Relaxed structures from a DFT study of interstitial Mg in Ge (Fd-3m)

They can include metastable forms and reference structures, such as a clean host or a free molecule. Learned potentials proposed many of the starting structures, and made any amorphous part.

A periodic cell (Ge54Mg, charge +2), relaxed in r2SCAN:
55
Lattice="8.5147 -8.5147 0 8.5147 0 8.5147 0 -8.5147 8.5147" pbc="T T T"
Ge 7.798 -6.387 2.133
Ge 4.967 -3.553 2.133
Ge 2.063 -0.775 2.053
Ge 9.226 -10.643 3.587
Ge 6.381 -7.801 3.55
Ge 3.554 -4.97 3.551
Ge 7.794 -9.216 4.958
Ge 4.967 -6.386 4.958
Ge 10.582 -6.399 4.967
Ge 2.139 -3.558 4.958
Ge 7.798 -3.554 4.964
Ge 4.956 -0.767 4.967
Ge 9.24 -13.46 6.411
Ge 12.04 -10.658 6.413
Ge 6.407 -10.631 6.411
Ge 3.552 -7.801 6.381
Ge 9.207 -7.828 6.414
Ge 6.383 -4.97 6.381
Ge 7.813 -12.057 7.811
Ge 4.964 -9.215 7.789
Ge 10.633 -9.234 7.813
Ge 2.14 -6.389 7.79
Ge 7.791 -6.385 7.792
Ge 4.968 -3.56 7.791
Ge 10.594 -3.5 7.847
Ge 7.853 -0.757 7.846
Ge 13.48 -6.387 7.866
Ge 9.22 -16.287 9.22
Ge 6.405 -13.462 9.244
Ge 12.048 -13.469 9.219
Ge 3.581 -10.648 9.22
Ge 9.223 -10.646 9.243
Ge 14.867 -10.639 9.219
Ge 6.4 -7.822 9.219
Ge 12.042 -7.826 9.243
Ge 9.229 -5.001 9.22
Ge 10.64 -12.065 10.64
Ge 7.806 -9.228 10.641
Ge 13.481 -9.22 10.648
Ge 4.967 -6.388 10.587
Ge 10.65 -6.385 10.648
Ge 7.873 -3.479 10.566
Ge 11.978 -16.404 11.986
Ge 14.989 -13.397 11.982
Ge 9.213 -13.47 12.055
Ge 6.399 -10.652 12.056
Ge 12.047 -10.636 12.054
Ge 9.234 -7.819 12.053
Mg 13.479 -14.898 13.474
Ge 13.491 -12.007 13.478
Ge 10.65 -9.218 13.478
Ge 7.864 -6.376 13.478
Ge 9.225 -10.642 14.876
Ge 14.966 -16.381 14.972
Ge 11.997 -13.417 14.973

A periodic cell (Ge128Mg, charge +2), relaxed in r2SCAN:
129
Lattice="11.353 -11.353 0 11.353 0 11.353 0 -11.353 11.353" pbc="T T T"
Ge 10.642 -9.226 2.144
Ge 7.803 -6.388 2.144
Ge 4.96 -3.548 2.129
Ge 2.126 -0.718 2.128
Ge 12.059 -13.479 3.551
Ge 9.22 -10.641 3.557
Ge 6.388 -7.808 3.556
Ge 3.551 -4.969 3.55
Ge 4.896 -0.775 4.895
Ge 10.641 -12.062 4.968
Ge 7.803 -9.226 4.976
Ge 13.468 -9.228 4.971
Ge 4.969 -6.388 4.968
Ge 10.639 -6.391 4.974
Ge 7.801 -3.561 4.971
Ge 2.13 -3.548 4.961
Ge 12.077 -16.304 6.401
Ge 9.223 -13.473 6.389
Ge 14.885 -13.496 6.402
Ge 6.384 -10.644 6.389
Ge 12.053 -10.644 6.39
Ge 3.556 -7.805 6.389
Ge 9.221 -7.808 6.389
Ge 6.385 -4.975 6.39
Ge 10.644 -14.89 7.804
Ge 7.806 -12.057 7.806
Ge 13.471 -12.063 7.806
Ge 4.974 -9.222 7.807
Ge 10.636 -9.228 7.808
Ge 16.259 -9.224 7.805
Ge 2.14 -6.386 7.804
Ge 7.802 -6.394 7.807
Ge 13.466 -6.389 7.811
Ge 4.967 -3.559 7.805
Ge 10.64 -3.564 7.811
Ge 7.806 -0.77 7.806
Ge 12.08 -19.139 9.244
Ge 9.243 -16.302 9.243
Ge 14.899 -16.319 9.231
Ge 6.391 -13.472 9.225
Ge 12.061 -13.481 9.232
Ge 17.72 -13.498 9.244
Ge 14.883 -10.661 9.244
Ge 3.557 -10.637 9.224
Ge 9.223 -10.646 9.227
Ge 6.384 -7.804 9.228
Ge 12.052 -7.811 9.224
Ge 9.217 -4.977 9.225
Ge 7.805 -14.89 10.646
Ge 13.481 -14.902 10.646
Ge 4.968 -12.061 10.643
Ge 10.641 -12.063 10.645
Ge 2.141 -9.226 10.646
Ge 7.805 -9.225 10.638
Ge 13.47 -9.224 10.646
Ge 4.966 -6.388 10.643
Ge 10.642 -6.388 10.643
Ge 7.805 -3.56 10.646
Ge 10.651 -17.732 10.653
Ge 16.311 -12.072 10.654
Ge 19.158 -9.225 10.704
Ge 16.249 -6.314 10.712
Ge 13.481 -3.548 10.653
Ge 10.715 -0.781 10.713
Ge 12.077 -21.977 12.08
Ge 14.899 -19.15 12.065
Ge 9.242 -19.14 12.081
Ge 6.404 -16.304 12.08
Ge 12.067 -16.315 12.071
Ge 17.729 -16.32 12.063
Ge 3.551 -13.477 12.059
Ge 9.23 -13.482 12.066
Ge 14.893 -13.488 12.071
Ge 20.558 -13.496 12.079
Ge 12.06 -10.651 12.065
Ge 17.719 -10.662 12.081
Ge 6.388 -10.641 12.053
Ge 9.221 -7.808 12.053
Ge 14.885 -7.823 12.078
Ge 12.058 -4.97 12.059
Ge 13.48 -17.741 13.487
Ge 10.642 -14.903 13.487
Ge 16.319 -14.902 13.487
Ge 7.802 -12.063 13.47
Ge 13.48 -12.063 13.487
Ge 19.159 -12.062 13.496
Ge 4.968 -9.227 13.469
Ge 10.643 -9.222 13.471
Ge 16.32 -9.223 13.496
Ge 7.807 -6.387 13.468
Ge 13.483 -6.379 13.481
Ge 10.651 -3.546 13.48
Ge 14.88 -21.976 14.881
Ge 12.059 -19.152 14.906
Ge 17.72 -19.139 14.881
Ge 9.229 -16.321 14.906
Ge 14.893 -16.315 14.899
Ge 20.556 -16.3 14.88
Ge 6.402 -13.498 14.884
Ge 12.066 -13.488 14.899
Ge 17.73 -13.48 14.903
Ge 9.241 -10.661 14.882
Ge 14.9 -10.65 14.904
Ge 12.082 -7.824 14.881
Ge 10.714 -6.315 16.242
Ge 16.314 -17.733 16.314
Ge 13.481 -14.902 16.326
Ge 19.161 -14.888 16.323
Ge 10.649 -12.069 16.315
Ge 16.321 -12.061 16.326
Ge 7.805 -9.223 16.261
Ge 13.495 -9.222 16.323
Ge 17.658 -22.077 17.66
Ge 14.88 -19.138 17.72
Ge 20.661 -19.074 17.658
Ge 12.06 -16.321 17.735
Ge 17.719 -16.3 17.721
Ge 9.243 -13.501 17.721
Ge 14.901 -13.481 17.736
Ge 12.081 -10.662 17.721
Mg 19.158 -20.575 19.156
Ge 19.159 -17.678 19.158
Ge 16.323 -14.887 19.165
Ge 13.496 -12.06 19.164
Ge 10.704 -9.224 19.158
Ge 14.881 -16.3 20.557
Ge 12.08 -13.5 20.557
Ge 20.658 -22.076 20.659
Ge 17.658 -19.078 20.658

A periodic cell (Ge54Mg, charge +2), relaxed in HSE06:
55
Lattice="8.5147 -8.5147 0 8.5147 0 8.5147 0 -8.5147 8.5147" pbc="T T T"
Ge 2.055 -0.783 2.047
Ge 7.796 -6.386 2.135
Ge 4.968 -3.556 2.135
Ge 9.225 -10.643 3.596
Ge 6.38 -7.801 3.553
Ge 3.554 -4.972 3.553
Ge 7.791 -9.213 4.96
Ge 4.967 -6.386 4.956
Ge 10.587 -6.4 4.965
Ge 2.142 -3.56 4.96
Ge 7.793 -3.558 4.961
Ge 4.954 -0.763 4.965
Ge 9.238 -13.46 6.413
Ge 12.039 -10.656 6.414
Ge 6.407 -10.633 6.412
Ge 3.555 -7.8 6.379
Ge 9.21 -7.83 6.415
Ge 6.38 -4.973 6.38
Ge 7.813 -12.056 7.811
Ge 4.967 -9.211 7.787
Ge 10.632 -9.235 7.814
Ge 2.144 -6.387 7.786
Ge 7.789 -6.387 7.788
Ge 4.966 -3.563 7.788
Ge 13.48 -6.388 7.861
Ge 10.586 -3.492 7.853
Ge 7.861 -0.765 7.853
Ge 9.221 -16.279 9.22
Ge 6.406 -13.462 9.242
Ge 12.047 -13.467 9.223
Ge 3.588 -10.646 9.22
Ge 9.222 -10.646 9.246
Ge 14.86 -10.639 9.219
Ge 6.401 -7.822 9.222
Ge 12.04 -7.827 9.242
Ge 9.228 -5.009 9.22
Ge 10.641 -12.064 10.642
Ge 7.806 -9.226 10.642
Ge 4.967 -6.387 10.59
Ge 7.882 -3.472 10.559
Ge 13.48 -9.217 10.65
Ge 10.652 -6.387 10.651
Ge 11.973 -16.409 11.98
Ge 14.994 -13.391 11.976
Ge 9.216 -13.47 12.056
Ge 6.399 -10.65 12.056
Ge 12.049 -10.639 12.055
Ge 9.232 -7.819 12.055
Mg 13.48 -14.899 13.471
Ge 13.493 -12.012 13.478
Ge 10.655 -9.215 13.475
Ge 7.859 -6.374 13.477
Ge 9.224 -10.643 14.865
Ge 14.971 -16.387 14.976
Ge 11.992 -13.414 14.977

A periodic cell (Ge54Mg, charge +1, net moment 1 μB), relaxed in HSE06:
55
Lattice="8.5147 -8.5147 0 8.5147 0 8.5147 0 -8.5147 8.5147" pbc="T T T"
Ge 2.064 -0.774 2.05
Ge 7.798 -6.39 2.122
Ge 4.964 -3.551 2.123
Ge 6.383 -7.805 3.548
Ge 3.55 -4.969 3.548
Ge 9.224 -10.643 3.586
Ge 7.795 -9.219 4.963
Ge 4.967 -6.386 4.957
Ge 10.605 -6.394 4.968
Ge 2.136 -3.556 4.963
Ge 7.801 -3.552 4.96
Ge 4.964 -0.746 4.97
Ge 9.231 -13.471 6.406
Ge 12.051 -10.653 6.407
Ge 6.394 -10.638 6.407
Ge 3.55 -7.803 6.385
Ge 9.214 -7.821 6.407
Ge 6.385 -4.969 6.384
Ge 7.806 -12.061 7.81
Ge 4.964 -9.216 7.796
Ge 10.639 -9.23 7.81
Ge 2.136 -6.389 7.796
Ge 7.8 -6.381 7.796
Ge 13.478 -6.391 7.804
Ge 4.972 -3.555 7.796
Ge 10.566 -3.455 7.841
Ge 7.893 -0.79 7.841
Ge 9.221 -16.301 9.22
Ge 6.386 -13.48 9.228
Ge 12.052 -13.471 9.224
Ge 3.566 -10.643 9.222
Ge 9.223 -10.646 9.237
Ge 14.883 -10.637 9.22
Ge 6.399 -7.816 9.223
Ge 12.058 -7.811 9.23
Ge 9.233 -4.984 9.218
Ge 10.64 -12.062 10.644
Ge 7.808 -9.227 10.643
Ge 13.483 -9.222 10.636
Ge 4.966 -6.388 10.6
Ge 10.649 -6.383 10.634
Ge 7.871 -3.482 10.566
Ge 11.97 -16.413 11.993
Ge 14.992 -13.391 11.991
Ge 9.215 -13.478 12.059
Ge 6.393 -10.651 12.059
Ge 12.055 -10.635 12.06
Ge 9.235 -7.811 12.058
Mg 13.479 -14.9 13.485
Ge 13.476 -12.027 13.484
Ge 10.649 -9.218 13.472
Ge 7.844 -6.387 13.48
Ge 9.226 -10.641 14.879
Ge 14.976 -16.399 15.008
Ge 11.975 -13.414 15.01

A periodic cell (Ge54Mg, charge +2), relaxed in DD-RSH-CAM:
55
Lattice="8.5147 -8.5147 0 8.5147 0 8.5147 0 -8.5147 8.5147" pbc="T T T"
Ge 2.051 -0.786 2.044
Ge 7.795 -6.385 2.136
Ge 4.969 -3.556 2.136
Ge 9.225 -10.643 3.599
Ge 6.38 -7.8 3.553
Ge 3.555 -4.972 3.553
Ge 7.79 -9.212 4.961
Ge 4.967 -6.386 4.956
Ge 10.59 -6.401 4.966
Ge 2.143 -3.562 4.961
Ge 7.793 -3.559 4.96
Ge 4.953 -0.759 4.966
Ge 9.237 -13.46 6.413
Ge 12.039 -10.655 6.415
Ge 6.407 -10.634 6.413
Ge 3.555 -7.8 6.378
Ge 9.21 -7.83 6.415
Ge 6.379 -4.973 6.379
Ge 7.813 -12.055 7.811
Ge 4.968 -9.21 7.785
Ge 10.632 -9.236 7.814
Ge 2.146 -6.386 7.785
Ge 7.788 -6.388 7.787
Ge 4.965 -3.565 7.787
Ge 13.48 -6.388 7.857
Ge 10.584 -3.489 7.855
Ge 7.863 -0.767 7.855
Ge 9.221 -16.276 9.22
Ge 6.405 -13.462 9.24
Ge 12.048 -13.468 9.224
Ge 3.591 -10.647 9.22
Ge 9.222 -10.646 9.247
Ge 14.857 -10.639 9.219
Ge 6.4 -7.821 9.223
Ge 12.041 -7.827 9.241
Ge 9.228 -5.012 9.22
Ge 10.642 -12.065 10.643
Ge 7.805 -9.225 10.643
Ge 4.967 -6.387 10.593
Ge 7.886 -3.468 10.555
Ge 13.479 -9.217 10.651
Ge 10.653 -6.388 10.652
Ge 11.971 -16.411 11.978
Ge 14.996 -13.388 11.973
Ge 9.217 -13.47 12.057
Ge 6.398 -10.648 12.057
Ge 12.05 -10.64 12.056
Ge 9.231 -7.819 12.056
Mg 13.48 -14.899 13.47
Ge 13.494 -12.016 13.478
Ge 10.656 -9.215 13.474
Ge 7.856 -6.373 13.477
Ge 9.224 -10.643 14.864
Ge 14.972 -16.388 14.977
Ge 11.991 -13.412 14.978

A periodic cell (Ge54Mg, charge +1, net moment 1 μB), relaxed in DD-RSH-CAM:
55
Lattice="8.5147 -8.5147 0 8.5147 0 8.5147 0 -8.5147 8.5147" pbc="T T T"
Ge 2.05 -0.787 2.04
Ge 7.795 -6.385 2.13
Ge 4.969 -3.554 2.13
Ge 6.378 -7.804 3.548
Ge 3.551 -4.973 3.547
Ge 9.224 -10.642 3.604
Ge 7.79 -9.213 4.966
Ge 4.966 -6.386 4.956
Ge 10.607 -6.397 4.965
Ge 2.141 -3.561 4.965
Ge 7.798 -3.556 4.959
Ge 4.96 -0.744 4.966
Ge 9.23 -13.471 6.405
Ge 12.049 -10.652 6.406
Ge 6.394 -10.64 6.407
Ge 3.552 -7.8 6.384
Ge 9.216 -7.822 6.407
Ge 6.382 -4.972 6.383
Ge 7.809 -12.059 7.808
Ge 4.968 -9.213 7.793
Ge 10.637 -9.232 7.81
Ge 2.139 -6.385 7.793
Ge 7.797 -6.385 7.792
Ge 13.48 -6.388 7.81
Ge 4.969 -3.558 7.793
Ge 10.565 -3.455 7.853
Ge 7.893 -0.789 7.852
Ge 9.221 -16.287 9.224
Ge 6.392 -13.475 9.229
Ge 12.051 -13.471 9.225
Ge 3.579 -10.644 9.224
Ge 9.223 -10.647 9.238
Ge 14.87 -10.637 9.223
Ge 6.399 -7.819 9.224
Ge 12.056 -7.814 9.229
Ge 9.232 -4.999 9.222
Ge 10.642 -12.06 10.644
Ge 7.811 -9.226 10.643
Ge 13.476 -9.22 10.64
Ge 4.967 -6.389 10.598
Ge 10.651 -6.39 10.638
Ge 7.886 -3.467 10.557
Ge 11.962 -16.422 11.979
Ge 14.998 -13.386 11.978
Ge 9.22 -13.475 12.058
Ge 6.396 -10.647 12.058
Ge 12.053 -10.637 12.065
Ge 9.234 -7.813 12.062
Mg 13.478 -14.9 13.48
Ge 13.482 -12.028 13.478
Ge 10.652 -9.216 13.473
Ge 7.843 -6.383 13.474
Ge 9.224 -10.642 14.876
Ge 14.98 -16.401 15.005
Ge 11.973 -13.409 15.008
